Relaxed structures: Sc2InAlN4

In Sc2InAlN4, every Al atom was replaced by Ga or Y. Each began in the structure of Sc2InAlN4, and the atoms and the lattice relaxed within its symmetry.

Sc2InAlN4 (R3m), relaxed in r2SCAN (our DFT code):
{"group": "R3m", "cell": {"a": 3.14, "c": 30.688}, "sites": [["Al", "3a", 0, 0, 0.4987], ["In", "3a", 0, 0, 0.2479], ["N", "3a", 0, 0, 0.1286], ["N", "3a", 0, 0, 0.3768], ["N", "3a", 0, 0, 0.6262], ["N", "3a", 0, 0, 0.8678], ["Sc", "3a", 0, 0, 0.001], ["Sc", "3a", 0, 0, 0.753]]}

Sc2InAlN4 (R3m), relaxed in vdW-DF-cx (VASP):
{"group": "R3m", "cell": {"a": 3.139, "c": 30.655}, "sites": [["Al", "3a", 0, 0, 0.5015], ["In", "3a", 0, 0, 0.7519], ["N", "3a", 0, 0, 0.1325], ["N", "3a", 0, 0, 0.3734], ["N", "3a", 0, 0, 0.6231], ["N", "3a", 0, 0, 0.8716], ["Sc", "3a", 0, 0, 0.2471], ["Sc", "3a", 0, 0, 0.9988]]}

Sc2InGaN4 (R3m), relaxed in r2SCAN (our DFT code):
{"group": "R3m", "cell": {"a": 3.174, "c": 30.783}, "sites": [["Ga", "3a", 0, 0, 0.5016], ["In", "3a", 0, 0, 0.7514], ["N", "3a", 0, 0, 0.1304], ["N", "3a", 0, 0, 0.3734], ["N", "3a", 0, 0, 0.6234], ["N", "3a", 0, 0, 0.8732], ["Sc", "3a", 0, 0, 0.2476], ["Sc", "3a", 0, 0, 0.999]]}

Sc2InYN4 (R3m), relaxed in r2SCAN (our DFT code):
{"group": "R3m", "cell": {"a": 3.296, "c": 31.856}, "sites": [["In", "3a", 0, 0, 0.7479], ["N", "3a", 0, 0, 0.1229], ["N", "3a", 0, 0, 0.3714], ["N", "3a", 0, 0, 0.6258], ["N", "3a", 0, 0, 0.8787], ["Sc", "3a", 0, 0, 0.2529], ["Sc", "3a", 0, 0, 0], ["Y", "3a", 0, 0, 0.5005]]}

Sc2InYN4 (R3m), relaxed in vdW-DF-cx (VASP):
{"group": "R3m", "cell": {"a": 3.288, "c": 31.706}, "sites": [["In", "3a", 0, 0, 0.2521], ["N", "3a", 0, 0, 0.1213], ["N", "3a", 0, 0, 0.3743], ["N", "3a", 0, 0, 0.6289], ["N", "3a", 0, 0, 0.8767], ["Sc", "3a", 0, 0, 0.0001], ["Sc", "3a", 0, 0, 0.7472], ["Y", "3a", 0, 0, 0.4994]]}
